Relaxed structures: Ga2AlBAs4

In Ga2AlBAs4, every As atom was replaced by N or P. Each began in the structure of Ga2AlBAs4, and the atoms and the lattice relaxed within its symmetry.

Ga2AlBAs4 (R3m), relaxed in AM05 (VASP):
{"group": "R3m", "cell": {"a": 3.859, "c": 38.159}, "sites": [["Al", "3a", 0, 0, 0.7499], ["As", "3a", 0, 0, 0.0596], ["As", "3a", 0, 0, 0.3058], ["As", "3a", 0, 0, 0.5686], ["As", "3a", 0, 0, 0.8142], ["B", "3a", 0, 0, 0.2517], ["Ga", "3a", 0, 0, 0.5044], ["Ga", "3a", 0, 0, 0.9958]]}

Ga2AlBAs4 (R3m), relaxed in r2SCAN+SOC (our DFT code):
{"group": "R3m", "cell": {"a": 3.865, "c": 38.105}, "sites": [["Al", "3a", 0, 0, 0.2502], ["As", "3a", 0, 0, 0.186], ["As", "3a", 0, 0, 0.4317], ["As", "3a", 0, 0, 0.6939], ["As", "3a", 0, 0, 0.9402], ["B", "3a", 0, 0, 0.7481], ["Ga", "3a", 0, 0, 0.004], ["Ga", "3a", 0, 0, 0.4959]]}

Ga2AlBAs4 (R3m), relaxed in rMS-RPBEl (VASP):
{"group": "R3m", "cell": {"a": 3.888, "c": 38.449}, "sites": [["Al", "3a", 0, 0, 0.7498], ["As", "3a", 0, 0, 0.0597], ["As", "3a", 0, 0, 0.3059], ["As", "3a", 0, 0, 0.5685], ["As", "3a", 0, 0, 0.814], ["B", "3a", 0, 0, 0.2518], ["Ga", "3a", 0, 0, 0.5043], ["Ga", "3a", 0, 0, 0.996]]}

Ga2AlBAs4 (R3m), relaxed in r2SCAN0+SOC (our DFT code):
{"group": "R3m", "cell": {"a": 3.843, "c": 37.973}, "sites": [["Al", "3a", 0, 0, 0.7499], ["As", "3a", 0, 0, 0.0597], ["As", "3a", 0, 0, 0.3061], ["As", "3a", 0, 0, 0.5683], ["As", "3a", 0, 0, 0.814], ["B", "3a", 0, 0, 0.2518], ["Ga", "3a", 0, 0, 0.5042], ["Ga", "3a", 0, 0, 0.996]]}

Ga2AlBAs4 (R3m), relaxed in LDA (SIESTA):
{"group": "R3m", "cell": {"a": 3.844, "c": 37.989}, "sites": [["Al", "3a", 0, 0, 0.2501], ["As", "3a", 0, 0, 0.186], ["As", "3a", 0, 0, 0.4315], ["As", "3a", 0, 0, 0.694], ["As", "3a", 0, 0, 0.9402], ["B", "3a", 0, 0, 0.7484], ["Ga", "3a", 0, 0, 0.004], ["Ga", "3a", 0, 0, 0.4957]]}

Ga2AlBN4 (R3m), unstable to distortion according to a learned potential, relaxed in r2SCAN (our DFT code):
{"group": "R3m", "cell": {"a": 3.026, "c": 29.634}, "sites": [["Al", "3a", 0, 0, 0.2504], ["B", "3a", 0, 0, 0.7463], ["Ga", "3a", 0, 0, 0.0043], ["Ga", "3a", 0, 0, 0.4957], ["N", "3a", 0, 0, 0.1878], ["N", "3a", 0, 0, 0.4304], ["N", "3a", 0, 0, 0.6957], ["N", "3a", 0, 0, 0.9394]]}

Ga2AlBN4 (R3m), unstable to distortion according to a learned potential, relaxed in AM05 (VASP):
{"group": "R3m", "cell": {"a": 3.021, "c": 29.65}, "sites": [["Al", "3a", 0, 0, 0.2504], ["B", "3a", 0, 0, 0.7466], ["Ga", "3a", 0, 0, 0.0043], ["Ga", "3a", 0, 0, 0.4956], ["N", "3a", 0, 0, 0.1876], ["N", "3a", 0, 0, 0.4302], ["N", "3a", 0, 0, 0.6958], ["N", "3a", 0, 0, 0.9396]]}

Ga2AlBN4 (R3m), unstable to distortion according to a learned potential, relaxed in r2SCAN+SOC (our DFT code):
{"group": "R3m", "cell": {"a": 3.026, "c": 29.633}, "sites": [["Al", "3a", 0, 0, 0.7496], ["B", "3a", 0, 0, 0.2537], ["Ga", "3a", 0, 0, 0.5043], ["Ga", "3a", 0, 0, 0.9957], ["N", "3a", 0, 0, 0.0606], ["N", "3a", 0, 0, 0.3043], ["N", "3a", 0, 0, 0.5696], ["N", "3a", 0, 0, 0.8122]]}

Ga2AlBN4 (R3m), unstable to distortion according to a learned potential, relaxed in rMS-RPBEl (VASP):
{"group": "R3m", "cell": {"a": 3.039, "c": 29.786}, "sites": [["Al", "3a", 0, 0, 0.2504], ["B", "3a", 0, 0, 0.7465], ["Ga", "3a", 0, 0, 0.0044], ["Ga", "3a", 0, 0, 0.4955], ["N", "3a", 0, 0, 0.1876], ["N", "3a", 0, 0, 0.4303], ["N", "3a", 0, 0, 0.6957], ["N", "3a", 0, 0, 0.9395]]}

Ga2AlBN4 (R3m), unstable to distortion according to a learned potential, relaxed in HSE06 (our DFT code):
{"group": "R3m", "cell": {"a": 3.021, "c": 29.61}, "sites": [["Al", "3a", 0, 0, 0.7496], ["B", "3a", 0, 0, 0.2536], ["Ga", "3a", 0, 0, 0.5043], ["Ga", "3a", 0, 0, 0.9956], ["N", "3a", 0, 0, 0.0606], ["N", "3a", 0, 0, 0.3042], ["N", "3a", 0, 0, 0.5697], ["N", "3a", 0, 0, 0.8123]]}

Ga2AlBN4 (R3m), unstable to distortion according to a learned potential, relaxed in r2SCAN0+SOC (our DFT code):
{"group": "R3m", "cell": {"a": 3.009, "c": 29.467}, "sites": [["Al", "3a", 0, 0, 0.2504], ["B", "3a", 0, 0, 0.7464], ["Ga", "3a", 0, 0, 0.0044], ["Ga", "3a", 0, 0, 0.4957], ["N", "3a", 0, 0, 0.1877], ["N", "3a", 0, 0, 0.4304], ["N", "3a", 0, 0, 0.6956], ["N", "3a", 0, 0, 0.9394]]}

Ga2AlBN4 (R3m), unstable to distortion according to a learned potential, relaxed in LDA (SIESTA):
{"group": "R3m", "cell": {"a": 3.002, "c": 29.517}, "sites": [["Al", "3a", 0, 0, 0.2504], ["B", "3a", 0, 0, 0.7468], ["Ga", "3a", 0, 0, 0.0041], ["Ga", "3a", 0, 0, 0.4957], ["N", "3a", 0, 0, 0.1878], ["N", "3a", 0, 0, 0.4302], ["N", "3a", 0, 0, 0.6957], ["N", "3a", 0, 0, 0.9393]]}

Ga2AlBP4 (R3m), relaxed in AM05 (VASP):
{"group": "R3m", "cell": {"a": 3.695, "c": 36.621}, "sites": [["Al", "3a", 0, 0, 0.2499], ["B", "3a", 0, 0, 0.7482], ["Ga", "3a", 0, 0, 0.0045], ["Ga", "3a", 0, 0, 0.4952], ["P", "3a", 0, 0, 0.1856], ["P", "3a", 0, 0, 0.4311], ["P", "3a", 0, 0, 0.6948], ["P", "3a", 0, 0, 0.9408]]}

Ga2AlBP4 (R3m), relaxed in r2SCAN+SOC (our DFT code):
{"group": "R3m", "cell": {"a": 3.709, "c": 36.644}, "sites": [["Al", "3a", 0, 0, 0.2501], ["B", "3a", 0, 0, 0.748], ["Ga", "3a", 0, 0, 0.0044], ["Ga", "3a", 0, 0, 0.4955], ["P", "3a", 0, 0, 0.1857], ["P", "3a", 0, 0, 0.4313], ["P", "3a", 0, 0, 0.6945], ["P", "3a", 0, 0, 0.9405]]}

Ga2AlBP4 (R3m), relaxed in rMS-RPBEl (VASP):
{"group": "R3m", "cell": {"a": 3.727, "c": 36.825}, "sites": [["Al", "3a", 0, 0, 0.7499], ["B", "3a", 0, 0, 0.252], ["Ga", "3a", 0, 0, 0.5042], ["Ga", "3a", 0, 0, 0.9958], ["P", "3a", 0, 0, 0.0596], ["P", "3a", 0, 0, 0.3056], ["P", "3a", 0, 0, 0.5687], ["P", "3a", 0, 0, 0.8141]]}

Ga2AlBP4 (R3m), relaxed in HSE06 (our DFT code):
{"group": "R3m", "cell": {"a": 3.707, "c": 36.707}, "sites": [["Al", "3a", 0, 0, 0.25], ["B", "3a", 0, 0, 0.7481], ["Ga", "3a", 0, 0, 0.0044], ["Ga", "3a", 0, 0, 0.4954], ["P", "3a", 0, 0, 0.1858], ["P", "3a", 0, 0, 0.4311], ["P", "3a", 0, 0, 0.6947], ["P", "3a", 0, 0, 0.9405]]}

Ga2AlBP4 (R3m), relaxed in r2SCAN0+SOC (our DFT code):
{"group": "R3m", "cell": {"a": 3.694, "c": 36.56}, "sites": [["Al", "3a", 0, 0, 0.75], ["B", "3a", 0, 0, 0.2519], ["Ga", "3a", 0, 0, 0.5046], ["Ga", "3a", 0, 0, 0.9956], ["P", "3a", 0, 0, 0.0595], ["P", "3a", 0, 0, 0.3055], ["P", "3a", 0, 0, 0.5687], ["P", "3a", 0, 0, 0.8143]]}

Ga2AlBP4 (R3m), relaxed in LDA (SIESTA):
{"group": "R3m", "cell": {"a": 3.68, "c": 36.475}, "sites": [["Al", "3a", 0, 0, 0.7501], ["B", "3a", 0, 0, 0.2516], ["Ga", "3a", 0, 0, 0.5048], ["Ga", "3a", 0, 0, 0.9956], ["P", "3a", 0, 0, 0.0594], ["P", "3a", 0, 0, 0.3053], ["P", "3a", 0, 0, 0.5689], ["P", "3a", 0, 0, 0.8143]]}

Ga2AlBP4 (R3m), held on the lattice of Ga2AlBAs4, relaxed in AM05 (VASP):
{"group": "R3m", "cell": {"a": 3.859, "c": 38.159}, "sites": [["Al", "3a", 0, 0, 0.7496], ["B", "3a", 0, 0, 0.2529], ["Ga", "3a", 0, 0, 0.5043], ["Ga", "3a", 0, 0, 0.9951], ["P", "3a", 0, 0, 0.0595], ["P", "3a", 0, 0, 0.3054], ["P", "3a", 0, 0, 0.5689], ["P", "3a", 0, 0, 0.8144]]}

Ga2AlBP4 (R3m), held on the lattice of Ga2AlBAs4, relaxed in r2SCAN+SOC (our DFT code):
{"group": "R3m", "cell": {"a": 3.865, "c": 38.105}, "sites": [["Al", "3a", 0, 0, 0.7495], ["B", "3a", 0, 0, 0.253], ["Ga", "3a", 0, 0, 0.5041], ["Ga", "3a", 0, 0, 0.9953], ["P", "3a", 0, 0, 0.0597], ["P", "3a", 0, 0, 0.3056], ["P", "3a", 0, 0, 0.5686], ["P", "3a", 0, 0, 0.8142]]}

Ga2AlBP4 (R3m), held on the lattice of Ga2AlBAs4, relaxed in rMS-RPBEl (VASP):
{"group": "R3m", "cell": {"a": 3.886, "c": 38.467}, "sites": [["Al", "3a", 0, 0, 0.2505], ["B", "3a", 0, 0, 0.747], ["Ga", "3a", 0, 0, 0.0046], ["Ga", "3a", 0, 0, 0.4959], ["P", "3a", 0, 0, 0.186], ["P", "3a", 0, 0, 0.4312], ["P", "3a", 0, 0, 0.6946], ["P", "3a", 0, 0, 0.9402]]}

Ga2AlBP4 (R3m), held on the lattice of Ga2AlBAs4, relaxed in HSE06 (our DFT code):
{"group": "R3m", "cell": {"a": 3.864, "c": 38.194}, "sites": [["Al", "3a", 0, 0, 0.7496], ["B", "3a", 0, 0, 0.2529], ["Ga", "3a", 0, 0, 0.5042], ["Ga", "3a", 0, 0, 0.9952], ["P", "3a", 0, 0, 0.0597], ["P", "3a", 0, 0, 0.3054], ["P", "3a", 0, 0, 0.5688], ["P", "3a", 0, 0, 0.8142]]}

Ga2AlBP4 (R3m), held on the lattice of Ga2AlBAs4, relaxed in r2SCAN0+SOC (our DFT code):
{"group": "R3m", "cell": {"a": 3.843, "c": 37.972}, "sites": [["Al", "3a", 0, 0, 0.7496], ["B", "3a", 0, 0, 0.2529], ["Ga", "3a", 0, 0, 0.5042], ["Ga", "3a", 0, 0, 0.9953], ["P", "3a", 0, 0, 0.0596], ["P", "3a", 0, 0, 0.3056], ["P", "3a", 0, 0, 0.5686], ["P", "3a", 0, 0, 0.8143]]}

Ga2AlBP4 (R3m), held on the lattice of Ga2AlBAs4, relaxed in LDA (SIESTA):
{"group": "R3m", "cell": {"a": 3.844, "c": 37.989}, "sites": [["Al", "3a", 0, 0, 0.2504], ["B", "3a", 0, 0, 0.7474], ["Ga", "3a", 0, 0, 0.0048], ["Ga", "3a", 0, 0, 0.4957], ["P", "3a", 0, 0, 0.1857], ["P", "3a", 0, 0, 0.4312], ["P", "3a", 0, 0, 0.6945], ["P", "3a", 0, 0, 0.9404]]}
